Monoclinic Ga6P3SbAs2 from first principles

Ga6P3SbAs2 was modelled from Ga2PSb (P-4m2; itself made from GaSb by substitution) by replacing 66.7% of the Sb by As in an ordered pattern.

How was it computed?
PBE: plane-wave DFT, gave the structure
PBE0: hybrid DFT, at the PBE geometry
PET-OMAD-S: machine-learned potential, relaxed for itself

Computing times, on virtual CPUs of a shared Intel Xeon (Granite Rapids) server
Method | k-points | One run
PBE | 4×4×3 | 2.5 min on 1 CPU
r2SCAN | 4×4×3 | 67 s on 1 CPU
PBE0 | 3×3×2 | 6.2 min on 2 CPUs
PET-OMAD-S | n/a | under 1 s on 1 CPU
One run is the wall time to compute the 12-atom cell from scratch, at fixed geometry with those k-points, plus any analysis of its bands, orbitals and charges, which differs between methods.

The formation energy's elemental references include orthorhombic P.

Where are the atoms?
The crystal is monoclinic (C2). Its primitive cell in POSCAR format:
Ga6P3SbAs2
1.0
4.0238 -4.0238 0
-4.0246 -0.0008 -5.7094
4.0339 4.0339 -5.7155
P Ga As Sb
3 6 2 1
Direct
0.8337 0.6663 0.8291
0.1675 0.3337 0.1709
0.4987 0 0.5
0.9416 0.354 0.9157
0.2417 0.0047 0.2636
0.5815 0.6704 0.5853
0.5876 0.646 0.0843
0.9111 0.3296 0.4147
0.237 0.9953 0.7364
0.8314 0.6644 0.3374
0.167 0.3356 0.6626
0.5011 0 0

What is known of its stability?
At 0 K, PBE finds no imaginary vibration at the zone centre. Its PBE energy of mixing from Ga2PSb and Ga2PAs in the P-4m2 structure is +4 meV/atom.

What does the calculation predict?
Method | Band gap (eV) | Formation energy (eV/atom) | Volume per atom (Å³) | Bulk modulus (GPa)
PBE | 0.50 | −0.325 | 23.16 | 65
PBE0 | 1.94 | n/a | n/a | n/a
PET-OMAD-S | n/a | −0.298 | 22.20 | 68

In PBE the gap is direct in this ordered cell; the conduction edge is mainly Ga s and P s.